Zn2YNbO6 (Cc)

This crystal was built from Mg2InVO6 (Cc; itself made from MgSiO3 by substitution) by replacing In by Y, then replacing V by Nb, then replacing Mg by Zn.

The geometry is from r2SCAN (VASP, 520 eV cutoff) under symmetry constraints. Values from PBE (VASP) and the machine-learned potential MACE-MPA-0 follow a separate relaxation.

Computing times, on virtual CPUs of a shared server
Method | k-points | One run
r2SCAN (VASP) | 3×3×4 | 5.3 min on 8 CPUs
PBE (VASP) | 3×3×4 | 4.6 min on 2 CPUs
TPSS (VASP) | 3×3×4 | 6.2 min on 8 CPUs
MACE-MPA-0 | n/a | under 1 s on 1 CPU
One run is the wall time to compute the 20-atom cell from scratch, at fixed geometry with those k-points, plus any analysis of its bands, orbitals and charges, which differs between methods.

{"space_group": "Cc (No. 9)", "abc_angstrom": [11.579, 7.887, 6.13], "angles": [90, 111.79, 90], "sites": [["O", "4a", 0.3679, 0.0529, 0.0583], ["O", "4a", 0.3131, 0.6231, 0.1901], ["O", "4a", 0.1745, 0.1953, 0.285], ["O", "4a", 0.1573, 0.5727, 0.4458], ["O", "4a", 0.0586, 0.1174, 0.6087], ["O", "4a", 0.4128, 0.3363, 0.3979], ["Zn", "4a", 0.0018, 0.6903, 0.2451], ["Zn", "4a", 0.0031, 0.0817, 0.2552], ["Nb", "4a", 0.2488, 0.4106, 0.3133], ["Y", "4a", 0.2621, 0.1029, 0.7006]]}

At 0 K, MACE-MPA-0 finds no imaginary vibration in a supercell of 40 atoms.

Property | Method and value
Band gap (eV) | r2SCAN gives 3.50, PBE gives 3.32
Formation energy (eV/atom) | r2SCAN gives −2.600, PBE gives −2.346
Volume per atom (Å³) | r2SCAN gives 13.00, PBE gives 13.55, MACE-MPA-0 gives 13.53
Bulk modulus (GPa) | MACE-MPA-0 gives 112

In r2SCAN the gap is indirect; the valence edge is mainly O p and Zn d; the conduction edge is mainly Nb d.